Relaxed structures: W2Mo2Se7Te

In W2Mo2Se7Te, every Mo atom was replaced by Nb, Ta or Re. Each began in the structure of W2Mo2Se7Te, and the atoms and the lattice relaxed within its symmetry.

W2Mo2Se7Te (Pm), relaxed in r2SCAN+D3(BJ) (VASP):
{"group": "Pm", "cell": {"a": 5.762, "b": 3.331, "c": 13.225, "beta": 90.02}, "sites": [["Mo", "1a", 0.3319, 0, 0.7464], ["Mo", "1b", 0.1717, 0.5, 0.2562], ["Se", "1a", 0.3321, 0, 0.3825], ["Se", "1a", 0.3334, 0, 0.1309], ["Se", "1a", 0.666, 0, 0.8712], ["Se", "1a", 0.6672, 0, 0.6219], ["Se", "1b", 0.166, 0.5, 0.6215], ["Se", "1b", 0.1675, 0.5, 0.8718], ["Se", "1b", 0.8342, 0.5, 0.3793], ["Te", "1b", 0.8342, 0.5, 0.1145], ["W", "1a", 0.6611, 0, 0.257], ["W", "1b", 0.8347, 0.5, 0.7468]]}

W2Mo2Se7Te (Pm), relaxed in PBE+D3(BJ) (VASP):
{"group": "Pm", "cell": {"a": 5.721, "b": 3.308, "c": 12.926, "beta": 90.0}, "sites": [["Mo", "1a", 0.3319, 0, 0.7468], ["Mo", "1b", 0.1714, 0.5, 0.2557], ["Se", "1a", 0.3313, 0, 0.3864], ["Se", "1a", 0.3331, 0, 0.1258], ["Se", "1a", 0.665, 0, 0.8761], ["Se", "1a", 0.6668, 0, 0.6179], ["Se", "1b", 0.1666, 0.5, 0.6176], ["Se", "1b", 0.1683, 0.5, 0.8767], ["Se", "1b", 0.8347, 0.5, 0.3835], ["Te", "1b", 0.8347, 0.5, 0.1093], ["W", "1a", 0.6614, 0, 0.2567], ["W", "1b", 0.8347, 0.5, 0.7474]]}

W2Mo2Se7Te (Pm), relaxed in optB88-vdW (CP2K):
{"group": "Pm", "cell": {"a": 5.851, "b": 3.387, "c": 13.509, "beta": 90.05}, "sites": [["Mo", "1a", 0.3321, 0, 0.7462], ["Mo", "1b", 0.1717, 0.5, 0.2566], ["Se", "1a", 0.333, 0, 0.382], ["Se", "1a", 0.3337, 0, 0.1323], ["Se", "1a", 0.6675, 0, 0.8698], ["Se", "1a", 0.6683, 0, 0.6228], ["Se", "1b", 0.1653, 0.5, 0.6221], ["Se", "1b", 0.1669, 0.5, 0.8707], ["Se", "1b", 0.8328, 0.5, 0.3784], ["Te", "1b", 0.8331, 0.5, 0.1155], ["W", "1a", 0.6606, 0, 0.2572], ["W", "1b", 0.8351, 0.5, 0.7465]]}

W2Nb2Se7Te (Pm), relaxed in PBE+D3(BJ) (VASP):
{"group": "Pm", "cell": {"a": 5.853, "b": 3.378, "c": 12.714, "beta": 90.19}, "sites": [["Nb", "1a", 0.3256, 0, 0.7481], ["Nb", "1b", 0.1811, 0.5, 0.2556], ["Se", "1a", 0.3339, 0, 0.1195], ["Se", "1a", 0.3352, 0, 0.3911], ["Se", "1a", 0.6705, 0, 0.619], ["Se", "1a", 0.6712, 0, 0.8763], ["Se", "1b", 0.1629, 0.5, 0.614], ["Se", "1b", 0.1657, 0.5, 0.8821], ["Se", "1b", 0.8313, 0.5, 0.3813], ["Te", "1b", 0.8289, 0.5, 0.109], ["W", "1a", 0.6508, 0, 0.2558], ["W", "1b", 0.8428, 0.5, 0.7482]]}

W2Nb2Se7Te (Pm), relaxed in optB88-vdW (CP2K):
{"group": "Pm", "cell": {"a": 5.983, "b": 3.457, "c": 13.338, "beta": 90.21}, "sites": [["Nb", "1a", 0.3253, 0, 0.7469], ["Nb", "1b", 0.1824, 0.5, 0.2567], ["Se", "1a", 0.3347, 0, 0.1268], ["Se", "1a", 0.3363, 0, 0.3864], ["Se", "1a", 0.6719, 0, 0.6239], ["Se", "1a", 0.6728, 0, 0.8696], ["Se", "1b", 0.1616, 0.5, 0.619], ["Se", "1b", 0.1646, 0.5, 0.8751], ["Se", "1b", 0.8297, 0.5, 0.3761], ["Te", "1b", 0.8283, 0.5, 0.1159], ["W", "1a", 0.6493, 0, 0.2566], ["W", "1b", 0.843, 0.5, 0.747]]}

W2Ta2Se7Te (Pm), relaxed in PBE+D3(BJ) (VASP):
{"group": "Pm", "cell": {"a": 5.859, "b": 3.378, "c": 12.787, "beta": 90.14}, "sites": [["Se", "1a", 0.334, 0, 0.1209], ["Se", "1a", 0.3352, 0, 0.3903], ["Se", "1a", 0.6699, 0, 0.619], ["Se", "1a", 0.67, 0, 0.876], ["Se", "1b", 0.1628, 0.5, 0.615], ["Se", "1b", 0.1655, 0.5, 0.8807], ["Se", "1b", 0.8321, 0.5, 0.3812], ["Ta", "1a", 0.3267, 0, 0.7477], ["Ta", "1b", 0.1809, 0.5, 0.256], ["Te", "1b", 0.8298, 0.5, 0.1095], ["W", "1a", 0.6533, 0, 0.2557], ["W", "1b", 0.8398, 0.5, 0.748]]}

W2Ta2Se7Te (Pm), relaxed in optB88-vdW (CP2K):
{"group": "Pm", "cell": {"a": 5.974, "b": 3.449, "c": 13.356, "beta": 90.14}, "sites": [["Se", "1a", 0.3331, 0, 0.1284], ["Se", "1a", 0.3347, 0, 0.3853], ["Se", "1a", 0.67, 0, 0.6235], ["Se", "1a", 0.6704, 0, 0.8698], ["Se", "1b", 0.1634, 0.5, 0.6204], ["Se", "1b", 0.1659, 0.5, 0.8734], ["Se", "1b", 0.8318, 0.5, 0.3762], ["Ta", "1a", 0.3278, 0, 0.7467], ["Ta", "1b", 0.1816, 0.5, 0.2572], ["Te", "1b", 0.83, 0.5, 0.1158], ["W", "1a", 0.6523, 0, 0.2564], ["W", "1b", 0.8388, 0.5, 0.747]]}

W2Re2Se7Te (Pm), unstable to distortion according to a learned potential, relaxed in r2SCAN+D3(BJ) (VASP):
{"group": "Pm", "cell": {"a": 5.774, "b": 3.278, "c": 13.269, "beta": 90.27}, "sites": [["Re", "1a", 0.3563, 0, 0.2528], ["Re", "1b", 0.2072, 0.5, 0.744], ["Se", "1a", 0.3237, 0, 0.6079], ["Se", "1a", 0.3335, 0, 0.8812], ["Se", "1a", 0.6631, 0, 0.1218], ["Se", "1a", 0.667, 0, 0.3837], ["Se", "1b", 0.1619, 0.5, 0.1342], ["Se", "1b", 0.1639, 0.5, 0.371], ["Se", "1b", 0.8422, 0.5, 0.6298], ["Te", "1b", 0.8472, 0.5, 0.8777], ["W", "1a", 0.6266, 0, 0.7433], ["W", "1b", 0.8073, 0.5, 0.2526]]}

W2Re2Se7Te (Pm), unstable to distortion according to a learned potential, relaxed in PBE+D3(BJ) (VASP):
{"group": "Pm", "cell": {"a": 5.713, "b": 3.25, "c": 13.004, "beta": 90.31}, "sites": [["Re", "1a", 0.3575, 0, 0.2526], ["Re", "1b", 0.2015, 0.5, 0.7439], ["Se", "1a", 0.325, 0, 0.6049], ["Se", "1a", 0.3339, 0, 0.8846], ["Se", "1a", 0.6625, 0, 0.1158], ["Se", "1a", 0.6675, 0, 0.3893], ["Se", "1b", 0.1607, 0.5, 0.1295], ["Se", "1b", 0.1631, 0.5, 0.3752], ["Se", "1b", 0.8421, 0.5, 0.6239], ["Te", "1b", 0.8467, 0.5, 0.8845], ["W", "1a", 0.6338, 0, 0.7433], ["W", "1b", 0.8055, 0.5, 0.2524]]}

W2Re2Se7Te (Pm), unstable to distortion according to a learned potential, relaxed in optB88-vdW (CP2K):
{"group": "Pm", "cell": {"a": 5.856, "b": 3.318, "c": 13.578, "beta": 90.36}, "sites": [["Re", "1a", 0.3575, 0, 0.2528], ["Re", "1b", 0.2114, 0.5, 0.7439], ["Se", "1a", 0.3244, 0, 0.6082], ["Se", "1a", 0.3358, 0, 0.8807], ["Se", "1a", 0.662, 0, 0.1223], ["Se", "1a", 0.6667, 0, 0.3832], ["Se", "1b", 0.1599, 0.5, 0.1356], ["Se", "1b", 0.1628, 0.5, 0.3696], ["Se", "1b", 0.8424, 0.5, 0.6313], ["Te", "1b", 0.848, 0.5, 0.8767], ["W", "1a", 0.6245, 0, 0.7432], ["W", "1b", 0.8044, 0.5, 0.2526]]}
